MgIrCuGa (F-43m)

This crystal was built from MgPtCuIn (F-43m) by replacing In by Ga, then replacing Pt by Ir.

Structure relaxed by r2SCAN in our DFT code. Relaxed separately: the hybrid HSE06 (our DFT code), PBEsol (VASP) and rVV10+SOC (our DFT code).

Computing times, on virtual CPUs of a shared AMD EPYC server
Method | k-points | One run
r2SCAN (our DFT code) | 10×10×10 | 33 s on 1 CPU
r2SCAN (VASP) | 10×10×10 | not given
PBEsol (VASP) | 10×10×10 | not given
rVV10+SOC (our DFT code) | 10×10×10 | 40 s on 1 CPU
revTPSS (VASP) | 10×10×10 | not given
HSE06 (our DFT code) | 8×8×8 | 58 s on 2 CPUs
HSE12s (our DFT code) | 8×8×8 | 69 s on 2 CPUs
RPA@r2SCAN (VASP) | n/a | not given
One run is the wall time to compute the 4-atom cell from scratch, at fixed geometry with those k-points, plus any analysis of its bands, orbitals and charges, which differs between methods. The RPA's time for a cell covers about twenty starts of its program, on the primitive cell and several k-meshes, which count as one run.

The Fermi velocity is from interpolated bands, which at times puts it 10 to 20% too low. HSE06 tends to make a metal's bands too wide and its moments too large, so a GGA is often nearer to measurement. The density of states is a broadened average over interpolated bands, and can be 20% or more from the value at the Fermi level itself.

The crystal is cubic (F-43m). Its primitive cell in extended XYZ format, in Å:
4
Lattice="0 3.0375 3.0375 3.0375 0 3.0375 3.0375 3.0375 0" pbc="T T T"
Mg 0 0 0
Cu 1.519 1.519 1.519
Ga 3.038 3.038 3.038
Ir 4.556 4.556 4.556

Property | Method and value
Formation energy (eV/atom) | r2SCAN gives −0.311, HSE06 gives −0.362, PBEsol gives −0.282, rVV10+SOC gives −0.240
Volume per atom (Å³) | r2SCAN gives 14.01, HSE06 gives 14.18, PBEsol gives 13.93, rVV10+SOC gives 14.73
Bulk modulus (GPa) | HSE06 gives 144, PBEsol gives 151, rVV10+SOC gives 128
Density of states at E_F (states/eV per atom) | r2SCAN gives 0.35, HSE06 gives 0.30, PBEsol gives 0.37, rVV10+SOC gives 0.40
Shear modulus (GPa) | HSE06 gives 36, PBEsol gives 31, rVV10+SOC gives 24
Highest phonon at Γ (cm⁻¹) | r2SCAN gives 318, HSE06 gives 312, PBEsol gives 319, rVV10+SOC gives 296
Mean Fermi velocity (10⁵ m/s) | r2SCAN gives 8.3, HSE06 gives 9.8, PBEsol gives 7.9, rVV10+SOC gives 7.2

It has no band gap in r2SCAN. It has none in HSE06 or HSE12s either.

At 0 K, r2SCAN finds no imaginary vibration at the zone centre. The RPA's numerical error is about 5 meV per atom in a crystal with a clear gap and 15 in one without, or at times three times that, so it doesn't resolve smaller differences. In RPA@r2SCAN (VASP), at the r2SCAN geometry, this crystal's formation energy from the elements is −0.313 eV/atom.